Relaxed structures: LuScSi2O7

One point defect at a time was put into LuScSi2O7: O vacancy (site 2 of 4); O vacancy (site 4 of 4). The perfect cell has 33 atoms. Its lattice was held, and the atoms relaxed.

A neutral O vacancy (site 2 of 4) in LuScSi2O7 (C2), 33-atom cell, relaxed in PBEsol (VASP):
32
Lattice="-5.6098 0 -4.6477 -4.3268 -4.3222 4.5707 -4.3268 4.3222 4.5707" pbc="T T T"
Si -4.684 0.107 -2.763
O -6.115 -0.587 -2.042
Si -7.692 -0.11 -1.856
O -3.746 0.04 -1.347
O -7.847 1.306 -1.028
O -8.183 -1.403 -0.925
Lu -6.426 -2.523 -0.261
Lu -9.918 1.726 -0.077
Sc -6.672 2.759 -0.021
O -5.077 -1.316 0.921
O -8.532 3.078 0.888
O -5.4 1.366 1.001
O -9.509 -0.006 1.223
O -2.769 -0.003 1.31
Si -5.555 -0.04 1.838
O -7.123 -0.38 2.159
Si -8.659 -0.064 2.615
O -11.415 0.038 3.214
O -4.799 0.007 3.287
O -8.754 1.342 3.462
O -5.728 3.04 3.518
O -5.635 -2.918 3.555
O -9.097 -1.314 3.58
Sc -7.565 2.749 4.497
Lu -7.687 -2.637 4.573
Sc -4.434 -1.625 4.6
O -6.267 -1.28 5.531
O -6.331 1.415 5.561
O -10.519 0.144 5.75
Si -6.6 0.05 6.431
O -8.173 -0.08 6.804
Si -9.749 0.068 7.196

A neutral O vacancy (site 4 of 4) in LuScSi2O7 (C2), 33-atom cell, relaxed in PBEsol (VASP):
32
Lattice="-5.6098 0 -4.6477 -4.3268 -4.3222 4.5707 -4.3268 4.3222 4.5707" pbc="T T T"
Si -4.54 -0.012 -2.744
O -6.117 -0.258 -2.408
Si -7.675 -0.036 -1.957
O -3.777 0.025 -1.306
O -7.855 1.349 -1.086
O -8.03 -1.333 -1.015
Sc -6.621 2.641 -0.081
Lu -6.62 -2.628 0.005
O -5.187 -1.312 0.942
O -8.425 3.012 0.92
O -8.651 -2.95 0.974
O -5.377 1.363 0.976
O -9.476 0.036 1.219
O -2.879 0.009 1.277
Si -5.56 -0.008 1.864
O -7.124 -0.222 2.297
Si -8.705 0.001 2.656
O -11.422 0.011 3.265
O -4.749 0.026 3.287
O -5.585 -2.952 3.547
O -5.793 3.027 3.536
O -9.092 -1.305 3.584
O -8.912 1.364 3.553
Sc -7.615 2.712 4.532
Lu -7.607 -2.598 4.553
Sc -4.335 -1.624 4.564
Lu -4.343 1.749 4.564
O -6.173 -1.305 5.558
O -6.363 1.383 5.588
Si -6.599 0.005 6.464
O -8.186 -0.211 6.785
Si -9.833 0.026 7.067
